Relaxed structures: ZrVS4

In a sheet of ZrVS4, a fraction x of the V atoms was replaced by W. Every composition used one cell of 12 atoms with 2 of these sites, and the atoms and the in-plane lattice relaxed.

A sheet of Zr2VWS8, spin-polarized, not the ground state, relaxed in PBEsol:
12
Lattice="0 -6.7959 0 5.9048 3.3979 0 0 0 16.0013" pbc="T T F"
S 1.857 -3.398 6.505
S 5.019 -1.687 6.543
S 1.883 0 6.471
S 5.019 1.687 6.543
V 0 -3.398 8.001
Zr 2.952 -1.699 8.001
W 0 0 8.001
Zr 2.952 1.699 8.001
S 0.886 -5.085 9.459
S 4.022 -3.398 9.531
S 0.886 -1.711 9.459
S 4.048 0 9.496

A sheet of ZrWS4, relaxed in PBEsol:
12
Lattice="0 -6.7393 0 5.8663 3.3696 0 0 0 16.0256" pbc="T T F"
S 1.871 -3.37 6.467
S 4.97 -1.685 6.506
S 1.871 0 6.467
S 4.97 1.685 6.506
W 0 -3.37 8.013
Zr 2.933 -1.685 8.013
W 0 0 8.013
Zr 2.933 1.685 8.013
S 0.896 -5.054 9.52
S 0.896 -1.685 9.52
S 3.995 -3.37 9.559
S 3.995 0 9.559
